Relaxed structures: Ru6CoAg

In Ru6CoAg, every Ag atom was replaced by Al, Cu or Ir. Each began in the structure of Ru6CoAg, and the atoms and the lattice relaxed within its symmetry.

Ru6CoAg (Pm-3), spin-polarized, unstable to distortion according to a learned potential, relaxed in PBEsol (VASP):
{"group": "Pm-3", "cell": {"a": 4.783}, "sites": [["Ag", "1b", 0.5, 0.5, 0.5], ["Co", "1a", 0, 0, 0], ["Ru", "6f", 0, 0.5, 0.2452]]}

Ru6CoAl (Pm-3), spin-polarized, unstable to distortion according to a learned potential, relaxed in PBEsol (VASP):
{"group": "Pm-3", "cell": {"a": 4.747}, "sites": [["Al", "1b", 0.5, 0.5, 0.5], ["Co", "1a", 0, 0, 0], ["Ru", "6f", 0, 0.5, 0.2498]]}

Ru6CoCu (Pm-3), spin-polarized, unstable to distortion according to a learned potential, relaxed in PBEsol (VASP):
{"group": "Pm-3", "cell": {"a": 4.712}, "sites": [["Co", "1a", 0, 0, 0], ["Cu", "1b", 0.5, 0.5, 0.5], ["Ru", "6f", 0, 0.5, 0.2496]]}

Ru6CoIr (Pm-3), spin-polarized, unstable to distortion according to a learned potential, relaxed in PBEsol (VASP):
{"group": "Pm-3", "cell": {"a": 4.757}, "sites": [["Co", "1a", 0, 0, 0], ["Ir", "1b", 0.5, 0.5, 0.5], ["Ru", "6f", 0, 0.5, 0.2467]]}

Ru6CoCu (Pm-3), held on the lattice of Ru6CoAg, spin-polarized, relaxed in r2SCAN (VASP):
{"group": "Pm-3", "cell": {"a": 4.822}, "sites": [["Co", "1a", 0, 0, 0], ["Cu", "1b", 0.5, 0.5, 0.5], ["Ru", "6f", 0, 0.5, 0.2499]]}

Ru6CoCu (Pm-3), held on the lattice of Ru6CoAg, spin-polarized, relaxed in PBEsol (VASP):
{"group": "Pm-3", "cell": {"a": 4.783}, "sites": [["Co", "1a", 0, 0, 0], ["Cu", "1b", 0.5, 0.5, 0.5], ["Ru", "6f", 0, 0.5, 0.2495]]}
